Relaxed structures: In2Ga3Al3P8

In In2Ga3Al3P8, one Al atom in 6 (site 2 of 3) was replaced by Si, Ti or Pb. All runs used one cell of 32 atoms, in which the atoms and the lattice relaxed.

In2Ga3Al3P8 (Pm), relaxed in r2SCAN:
{"group": "Pm", "cell": {"a": 6.834, "b": 3.938, "c": 13.073, "beta": 99.9}, "sites": [["Al", "1a", 0.2549, 0, 0.2544], ["Al", "1a", 0.7456, 0, 0.7454], ["Al", "1b", 0.2509, 0.5, 0.7472], ["Ga", "1a", 0.0045, 0, 0.5049], ["Ga", "1a", 0.4955, 0, 0.9943], ["Ga", "1b", 0.4997, 0.5, 0.5028], ["In", "1b", 0.0019, 0.5, 0.9992], ["In", "1b", 0.7478, 0.5, 0.2525], ["P", "1a", 0.0638, 0, 0.69], ["P", "1a", 0.3156, 0, 0.4402], ["P", "1a", 0.5436, 0, 0.1784], ["P", "1a", 0.7944, 0, 0.9291], ["P", "1b", 0.0809, 0.5, 0.1957], ["P", "1b", 0.3239, 0.5, 0.9304], ["P", "1b", 0.5607, 0.5, 0.6862], ["P", "1b", 0.8164, 0.5, 0.4493]]}

In2Ga3Al3P8 (Pm), relaxed in PBEsol:
{"group": "Pm", "cell": {"a": 6.814, "b": 3.928, "c": 13.036, "beta": 99.94}, "sites": [["Al", "1a", 0.2547, 0, 0.2545], ["Al", "1a", 0.7458, 0, 0.7454], ["Al", "1b", 0.2509, 0.5, 0.7471], ["Ga", "1a", 0.0043, 0, 0.5047], ["Ga", "1a", 0.4957, 0, 0.9945], ["Ga", "1b", 0.4994, 0.5, 0.5026], ["In", "1b", 0.0023, 0.5, 0.9991], ["In", "1b", 0.7476, 0.5, 0.2526], ["P", "1a", 0.0637, 0, 0.6898], ["P", "1a", 0.3154, 0, 0.4404], ["P", "1a", 0.5439, 0, 0.1785], ["P", "1a", 0.7949, 0, 0.9294], ["P", "1b", 0.0802, 0.5, 0.1955], ["P", "1b", 0.3243, 0.5, 0.9307], ["P", "1b", 0.5608, 0.5, 0.6861], ["P", "1b", 0.8162, 0.5, 0.4492]]}

In2Ga3Al3P8 (Pm), relaxed in r2SCAN+rVV10:
{"group": "Pm", "cell": {"a": 6.816, "b": 3.927, "c": 13.04, "beta": 99.9}, "sites": [["Al", "1a", 0.2508, 0, 0.7471], ["Al", "1b", 0.2549, 0.5, 0.2545], ["Al", "1b", 0.7457, 0.5, 0.7454], ["Ga", "1a", 0.4996, 0, 0.5028], ["Ga", "1b", 0.0046, 0.5, 0.5048], ["Ga", "1b", 0.4955, 0.5, 0.9943], ["In", "1a", 0.002, 0, 0.9993], ["In", "1a", 0.7477, 0, 0.2525], ["P", "1a", 0.0808, 0, 0.1958], ["P", "1a", 0.324, 0, 0.9304], ["P", "1a", 0.5607, 0, 0.6861], ["P", "1a", 0.8164, 0, 0.4493], ["P", "1b", 0.0638, 0.5, 0.6899], ["P", "1b", 0.3157, 0.5, 0.4403], ["P", "1b", 0.5435, 0.5, 0.1783], ["P", "1b", 0.7944, 0.5, 0.9292]]}

Si substituting for Al (site 2 of 3) in In2Ga3Al3P8 (Pm), 1 in 6, spin-polarized, relaxed in r2SCAN:
32
Lattice="0 -7.8482 0 6.8623 -3.9241 0.0177 -2.2539 3.9241 12.7791" pbc="T T T"
In 6.841 -7.849 0.06
Ga 3.45 -5.886 0.118
In 6.841 -3.923 0.06
Ga 3.452 -1.962 0.066
P 4.479 -7.854 0.902
P 4.479 -3.918 0.902
P 1.264 -1.962 0.899
P 1.251 -5.886 1.018
Al 4.58 -7.84 3.244
Al 4.58 -3.932 3.244
Al 1.162 -1.962 3.246
Si 1.163 -5.886 3.304
P 5.76 -9.81 3.942
P 2.304 -7.808 3.984
P 5.737 -5.886 3.963
P 2.304 -3.964 3.984
Ga 5.721 -9.81 6.336
Ga 5.718 -5.886 6.334
Ga 2.306 -7.835 6.361
Ga 2.306 -3.938 6.361
P 0.021 -3.924 7.024
P 0.021 0 7.024
P 3.433 -1.962 7.129
P 3.444 -5.886 7.154
Al 3.434 -5.886 9.54
Al 3.419 -1.962 9.544
In 0.038 -3.924 9.55
In 0.038 0 9.55
P 4.496 -7.845 10.306
P 4.496 -3.927 10.306
P 1.281 -5.886 10.488
P 1.263 -1.962 10.52

Si substituting for Al (site 2 of 3) in In2Ga3Al3P8 (Pm), 1 in 6, spin-polarized, relaxed in PBEsol:
32
Lattice="0 -7.8379 0 6.8357 -3.919 0.0141 -2.2517 3.919 12.7304" pbc="T T T"
In 6.811 -7.837 0.059
Ga 3.439 -5.878 0.116
In 6.811 -3.919 0.059
Ga 3.437 -1.959 0.061
P 4.458 -7.845 0.895
P 4.458 -3.912 0.895
P 1.256 -1.959 0.894
P 1.242 -5.878 1.004
Al 4.563 -7.827 3.233
Al 4.563 -3.93 3.233
Al 1.152 -1.959 3.239
Si 1.163 -5.878 3.283
P 5.747 -9.797 3.924
P 5.71 -5.878 3.948
P 2.286 -7.796 3.967
P 2.286 -3.961 3.967
Ga 5.701 -9.797 6.315
Ga 2.294 -7.824 6.339
Ga 5.693 -5.878 6.312
Ga 2.294 -3.933 6.339
P 0.018 -3.917 6.997
P 0.018 -0.002 6.997
P 3.428 -5.878 7.12
P 3.419 -1.959 7.088
Al 3.417 -5.878 9.499
In 0.034 -3.918 9.514
Al 3.403 -1.959 9.499
In 0.034 -0.001 9.514
P 4.476 -7.835 10.266
P 4.476 -3.922 10.266
P 1.267 -5.878 10.444
P 1.252 -1.959 10.478

Si substituting for Al (site 2 of 3) in In2Ga3Al3P8 (Pm), 1 in 6, spin-polarized, relaxed in r2SCAN+rVV10:
32
Lattice="0 -7.8231 0 6.8439 -3.9116 0.0191 -2.2452 3.9116 12.7402" pbc="T T T"
Ga 3.444 -9.779 0.066
In 6.822 -7.824 0.06
Ga 3.441 -5.867 0.119
In 6.822 -3.911 0.06
P 4.467 -7.829 0.901
P 4.467 -3.906 0.901
P 1.262 -1.956 0.895
P 1.247 -5.867 1.014
Al 4.57 -7.814 3.238
Al 4.57 -3.92 3.238
Al 1.16 -1.956 3.237
Si 1.158 -5.867 3.295
P 5.747 -9.779 3.933
P 2.298 -7.782 3.973
P 5.724 -5.867 3.953
P 2.298 -3.952 3.973
Ga 5.706 -9.779 6.32
Ga 2.301 -7.809 6.342
Ga 5.702 -5.867 6.317
Ga 2.301 -3.926 6.342
P 0.022 -3.912 7.002
P 0.022 0 7.002
P 3.436 -5.867 7.132
P 3.425 -1.956 7.106
Al 3.427 -5.867 9.51
In 0.04 -3.912 9.521
Al 3.412 -1.956 9.515
In 0.04 0 9.521
P 4.487 -7.82 10.276
P 4.487 -3.915 10.276
P 1.281 -5.867 10.457
P 1.261 -1.956 10.491

Ti substituting for Al (site 2 of 3) in In2Ga3Al3P8 (Pm), 1 in 6, spin-polarized, relaxed in r2SCAN:
32
Lattice="0 -7.9082 0 6.8456 -3.9541 -0.0173 -2.3144 3.9541 12.9073" pbc="T T T"
In 6.842 -11.857 -0.011
In 6.842 -7.913 -0.011
Ga 3.485 -5.931 0.034
Ga 3.449 -1.977 0.063
P 4.485 -7.914 0.884
P 1.301 -5.931 0.875
P 4.485 -3.948 0.884
P 1.251 -1.977 0.903
Al 4.526 -7.907 3.25
Ti 1.124 -5.931 3.285
Al 4.526 -3.956 3.25
Al 1.142 -1.977 3.275
P 5.623 -9.885 4.021
P 5.679 -5.931 3.982
P 2.279 -7.946 4.052
P 2.279 -3.916 4.052
Ga 2.263 -7.91 6.421
Ga 5.663 -5.931 6.37
Ga 2.263 -3.952 6.421
Ga 5.637 -1.977 6.394
P -0.028 -3.955 7.108
P -0.028 0.001 7.108
P 3.385 -5.931 7.211
P 3.372 -1.977 7.235
Al 3.378 -5.931 9.608
In 0.004 -3.953 9.644
Al 3.388 -1.977 9.619
In 0.004 -0.001 9.644
P 4.441 -7.904 10.362
P 4.441 -3.958 10.362
P 1.231 -5.931 10.594
P 1.244 -1.977 10.579

Ti substituting for Al (site 2 of 3) in In2Ga3Al3P8 (Pm), 1 in 6, spin-polarized, relaxed in PBEsol:
32
Lattice="0 -7.8706 0 6.8274 -3.9353 -0.0062 -2.2875 3.9353 12.8597" pbc="T T T"
In 6.812 -7.865 0.003
Ga 3.468 -5.903 0.04
In 6.812 -3.941 0.003
Ga 3.435 -1.968 0.065
P 4.463 -7.874 0.887
P 1.276 -5.903 0.878
P 4.463 -3.932 0.887
P 1.247 -1.968 0.908
Al 4.522 -7.866 3.251
Ti 1.127 -5.903 3.255
Al 4.522 -3.94 3.251
Al 1.146 -1.968 3.276
P 5.641 -9.838 4
P 2.274 -7.879 4.046
P 5.677 -5.903 3.981
P 2.274 -3.927 4.046
Ga 2.276 -7.872 6.407
Ga 5.662 -5.903 6.361
Ga 2.276 -3.934 6.407
Ga 5.65 -1.968 6.376
P -0.01 -3.935 7.082
P -0.01 0 7.082
P 3.396 -5.903 7.193
P 3.389 -1.968 7.206
Al 3.385 -5.903 9.582
In 0.017 -3.936 9.608
Al 3.394 -1.968 9.587
In 0.017 0.001 9.608
P 4.447 -7.868 10.339
P 4.447 -3.938 10.339
P 1.248 -1.968 10.543
P 1.24 -5.903 10.559

Ti substituting for Al (site 2 of 3) in In2Ga3Al3P8 (Pm), 1 in 6, spin-polarized, relaxed in r2SCAN+rVV10:
32
Lattice="0 -7.8868 0 6.8263 -3.9434 -0.0185 -2.3101 3.9434 12.874" pbc="T T T"
In 6.823 -11.824 -0.013
In 6.823 -7.893 -0.013
Ga 3.478 -5.915 0.033
Ga 3.439 -1.972 0.061
P 4.473 -7.893 0.881
P 1.3 -5.915 0.873
P 4.473 -3.937 0.881
P 1.247 -1.972 0.9
Al 4.512 -7.885 3.241
Al 4.512 -3.946 3.241
Ti 1.118 -5.915 3.277
Al 1.137 -1.972 3.267
P 5.606 -9.859 4.011
P 2.27 -7.924 4.042
P 5.661 -5.915 3.971
P 2.27 -3.907 4.042
Ga 2.255 -7.888 6.403
Ga 5.645 -5.915 6.354
Ga 2.255 -3.942 6.403
Ga 5.619 -1.972 6.378
P -0.029 -3.945 7.089
P -0.029 0.001 7.089
P 3.374 -5.915 7.19
P 3.36 -1.972 7.215
Al 3.367 -5.915 9.581
In 0.004 -3.942 9.619
Al 3.378 -1.972 9.592
In 0.004 -0.001 9.619
P 4.428 -7.883 10.333
P 4.428 -3.948 10.333
P 1.226 -5.915 10.567
P 1.239 -1.972 10.552

Pb substituting for Al (site 2 of 3) in In2Ga3Al3P8 (Pm), 1 in 6, relaxed in r2SCAN:
32
Lattice="0 -7.9277 0 6.9161 -3.9639 -0.0038 -2.3124 3.9639 12.9669" pbc="T T T"
Ga 3.527 -5.946 0.013
Ga 3.493 -9.91 0.068
P 1.299 -5.946 0.692
P 4.543 -7.924 0.886
P 4.543 -3.967 0.886
P 1.284 -1.982 0.92
Al 4.58 -7.887 3.259
Pb 1.032 -5.946 3.345
Al 4.58 -4.005 3.259
Al 1.201 -1.982 3.3
P 5.789 -5.946 4.013
P 5.384 -9.91 4.137
P 2.42 -8.06 4.14
P 2.42 -3.832 4.14
Ga 5.748 -5.946 6.416
Ga 2.325 -3.95 6.488
Ga 5.682 -1.982 6.48
Ga 2.325 -0.014 6.488
P -0.001 -3.972 7.132
P -0.001 0.008 7.132
P 3.45 -5.946 7.26
P 3.42 -1.982 7.328
Al 3.437 -5.946 9.668
In 0.022 -3.967 9.686
Al 3.434 -1.982 9.681
In 0.022 0.003 9.686
P 4.509 -7.933 10.402
P 4.509 -3.958 10.402
P 1.269 -5.946 10.644
P 1.275 -1.982 10.613
In 4.601 -3.938 12.935
In 4.601 -0.026 12.935

Pb substituting for Al (site 2 of 3) in In2Ga3Al3P8 (Pm), 1 in 6, relaxed in PBEsol:
32
Lattice="0 -7.9096 0 6.8913 -3.9548 -0.0025 -2.3018 3.9548 12.9251" pbc="T T T"
Ga 3.506 -5.932 0.016
Ga 3.477 -9.887 0.062
P 1.282 -5.932 0.708
P 4.521 -7.906 0.874
P 4.521 -3.958 0.874
P 1.274 -1.977 0.91
Al 4.572 -7.863 3.24
Al 4.572 -4.001 3.24
Pb 1.037 -5.932 3.348
Al 1.192 -1.977 3.283
P 5.772 -5.932 4.004
P 5.377 -9.887 4.122
P 2.415 -8.047 4.129
P 2.415 -3.817 4.129
Ga 5.73 -5.932 6.403
Ga 2.32 -3.94 6.475
Ga 5.669 -1.977 6.467
Ga 2.32 -0.015 6.475
P 0.003 -3.963 7.11
P 0.003 0.008 7.11
P 3.441 -5.932 7.233
P 3.414 -1.977 7.303
Al 3.426 -5.932 9.634
In 0.023 -3.959 9.652
Al 3.422 -1.977 9.654
In 0.023 0.004 9.652
P 4.497 -7.914 10.372
P 4.497 -3.951 10.372
P 1.262 -5.932 10.607
P 1.262 -1.977 10.58
In 4.582 -3.93 12.896
In 4.582 -0.025 12.896

Pb substituting for Al (site 2 of 3) in In2Ga3Al3P8 (Pm), 1 in 6, relaxed in r2SCAN+rVV10:
32
Lattice="0 -7.9027 0 6.8961 -3.9513 -0.0038 -2.3058 3.9513 12.9306" pbc="T T T"
Ga 3.517 -5.927 0.015
Ga 3.484 -9.878 0.066
P 1.297 -5.927 0.696
P 4.531 -7.899 0.881
P 4.531 -3.955 0.881
P 1.282 -1.976 0.916
Al 4.568 -7.858 3.247
Al 4.568 -3.996 3.247
Pb 1.02 -5.927 3.341
Al 1.198 -1.976 3.29
P 5.775 -5.927 4.002
P 5.36 -9.878 4.127
P 2.412 -8.032 4.127
P 2.412 -3.821 4.127
Ga 5.731 -5.927 6.399
Ga 2.318 -3.938 6.47
Ga 5.664 -1.976 6.464
Ga 2.318 -0.014 6.47
P -0.001 -3.96 7.111
P -0.001 0.009 7.111
P 3.44 -5.927 7.238
P 3.409 -1.976 7.308
Al 3.427 -5.927 9.64
In 0.022 -3.955 9.658
Al 3.424 -1.976 9.655
In 0.022 0.003 9.658
P 4.497 -7.908 10.372
P 4.497 -3.946 10.372
P 1.266 -5.927 10.615
P 1.271 -1.976 10.586
In 4.589 -3.926 12.899
In 4.589 -0.025 12.899
